Relaxed structures: V8Ir

Films of V8Ir with (100) faces were cut to different thicknesses. Each has the bulk's composition, and bare surfaces. The in-plane lattice was held at the bulk's, and all atoms relaxed.

The (100) surface of V8Ir (I4/mmm), 4.4 Å film, relaxed in r2SCAN:
9
Lattice="8.9513 0 0 0 2.9727 0 0 0 16.0064" pbc="T T F"
V 0 0 6.64
V 2.804 0 6.678
V 6.147 0 6.678
V 1.464 1.486 8.003
Ir 4.476 1.486 8.003
V 7.487 1.486 8.003
V 2.804 0 9.329
V 6.147 0 9.329
V 0 0 9.366

The (100) surface of V8Ir (I4/mmm), 4.4 Å film, relaxed in PBEsol:
9
Lattice="8.8849 0 0 0 2.9553 0 0 0 16.0064" pbc="T T F"
V 0 0 6.65
V 2.795 0 6.668
V 6.09 0 6.668
V 1.458 1.478 8.003
Ir 4.442 1.478 8.003
V 7.427 1.478 8.003
V 2.795 0 9.338
V 6.09 0 9.338
V 0 0 9.356

The (100) surface of V8Ir (I4/mmm), 8.9 Å film, relaxed in r2SCAN:
18
Lattice="8.9513 0 0 0 2.9727 0 0 0 20.4488" pbc="T T F"
V 0 0 6.494
V 2.698 0 6.628
V 6.254 0 6.628
Ir 4.476 1.486 7.899
V 1.469 1.486 8.009
V 7.482 1.486 8.009
V 0 0 9.48
V 2.975 0 9.478
V 5.976 0 9.478
V 1.5 1.486 10.971
V 4.476 1.486 10.969
V 7.451 1.486 10.971
V 3.007 0 12.439
V 5.945 0 12.439
Ir 0 0 12.549
V 1.778 1.486 13.821
V 7.173 1.486 13.821
V 4.476 1.486 13.955

The (100) surface of V8Ir (I4/mmm), 8.9 Å film, relaxed in PBEsol:
18
Lattice="8.8849 0 0 0 2.9553 0 0 0 20.4488" pbc="T T F"
V 0 0 6.535
V 2.666 0 6.635
V 6.219 0 6.635
Ir 4.442 1.478 7.903
V 1.459 1.478 8.036
V 7.426 1.478 8.036
V 0 0 9.5
V 2.951 0 9.476
V 5.934 0 9.476
V 4.442 1.478 10.949
V 1.491 1.478 10.973
V 7.394 1.478 10.973
V 2.984 0 12.413
V 5.901 0 12.413
Ir 0 0 12.545
V 1.776 1.478 13.814
V 7.109 1.478 13.814
V 4.442 1.478 13.914

The (100) surface of V8Ir (I4/mmm), 13.3 Å film, relaxed in r2SCAN:
27
Lattice="8.9513 0 0 0 2.9727 0 0 0 24.8913" pbc="T T F"
V 0 0 6.474
V 2.726 0 6.62
V 6.226 0 6.62
Ir 4.476 1.486 7.886
V 1.477 1.486 7.976
V 7.475 1.486 7.976
V 0 0 9.437
V 2.979 0 9.483
V 5.973 0 9.483
V 1.52 1.486 10.941
V 7.432 1.486 10.941
V 4.476 1.486 10.957
Ir 0 0 12.446
V 3.006 0 12.446
V 5.945 0 12.446
V 4.476 1.486 13.934
V 1.52 1.486 13.95
V 7.432 1.486 13.95
V 2.979 0 15.408
V 5.973 0 15.408
V 0 0 15.454
V 1.477 1.486 16.915
V 7.475 1.486 16.915
Ir 4.476 1.486 17.005
V 2.726 0 18.271
V 6.226 0 18.271
V 0 0 18.417

The (100) surface of V8Ir (I4/mmm), 13.3 Å film, relaxed in PBEsol:
27
Lattice="8.8849 0 0 0 2.9553 0 0 0 24.8913" pbc="T T F"
V 0 0 6.525
V 2.694 0 6.646
V 6.191 0 6.646
Ir 4.442 1.478 7.909
V 1.466 1.478 8.016
V 7.419 1.478 8.016
V 0 0 9.47
V 2.958 0 9.5
V 5.927 0 9.5
V 1.514 1.478 10.953
V 4.442 1.478 10.965
V 7.371 1.478 10.953
Ir 0 0 12.446
V 2.98 0 12.446
V 5.905 0 12.446
V 1.514 1.478 13.938
V 4.442 1.478 13.927
V 7.371 1.478 13.938
V 0 0 15.421
V 2.958 0 15.391
V 5.927 0 15.391
V 1.466 1.478 16.875
V 7.419 1.478 16.875
Ir 4.442 1.478 16.983
V 2.694 0 18.245
V 6.191 0 18.245
V 0 0 18.366

The (100) surface of V8Ir (I4/mmm), 17.8 Å film, relaxed in r2SCAN:
36
Lattice="8.9513 0 0 0 2.9727 0 0 0 29.3337" pbc="T T F"
V 0 0 6.464
V 2.727 0 6.605
V 6.224 0 6.605
Ir 4.476 1.486 7.87
V 1.477 1.486 7.96
V 7.474 1.486 7.96
V 0 0 9.425
V 2.979 0 9.467
V 5.972 0 9.467
V 1.517 1.486 10.928
V 4.476 1.486 10.933
V 7.434 1.486 10.928
Ir 0 0 12.427
V 3.002 0 12.421
V 5.949 0 12.421
V 1.513 1.486 13.946
V 4.476 1.486 13.904
V 7.438 1.486 13.946
V 0 0 15.43
V 2.963 0 15.388
V 5.989 0 15.388
V 1.474 1.486 16.913
Ir 4.476 1.486 16.907
V 7.478 1.486 16.913
V 0 0 18.401
V 2.958 0 18.406
V 5.993 0 18.406
V 1.497 1.486 19.867
V 4.476 1.486 19.909
V 7.455 1.486 19.867
V 2.999 0 21.374
V 5.953 0 21.374
Ir 0 0 21.464
V 1.749 1.486 22.728
V 7.203 1.486 22.728
V 4.476 1.486 22.869

The (100) surface of V8Ir (I4/mmm), 17.8 Å film, relaxed in PBEsol:
36
Lattice="8.8849 0 0 0 2.9553 0 0 0 29.3337" pbc="T T F"
V 0 0 6.532
V 2.696 0 6.649
V 6.189 0 6.649
Ir 4.442 1.478 7.911
V 1.466 1.478 8.019
V 7.419 1.478 8.019
V 0 0 9.478
V 2.958 0 9.502
V 5.927 0 9.502
V 1.513 1.478 10.959
V 4.442 1.478 10.957
V 7.372 1.478 10.959
Ir 0 0 12.445
V 2.974 0 12.437
V 5.911 0 12.437
V 4.442 1.478 13.913
V 1.503 1.478 13.954
V 7.382 1.478 13.954
V 0 0 15.421
V 2.939 0 15.38
V 5.946 0 15.38
V 1.468 1.478 16.897
Ir 4.442 1.478 16.889
V 7.417 1.478 16.897
V 0 0 18.377
V 2.929 0 18.375
V 5.955 0 18.375
V 1.485 1.478 19.831
V 7.4 1.478 19.831
V 4.442 1.478 19.856
V 2.977 0 21.315
V 5.908 0 21.315
Ir 0 0 21.422
V 1.746 1.478 22.685
V 7.139 1.478 22.685
V 4.442 1.478 22.801
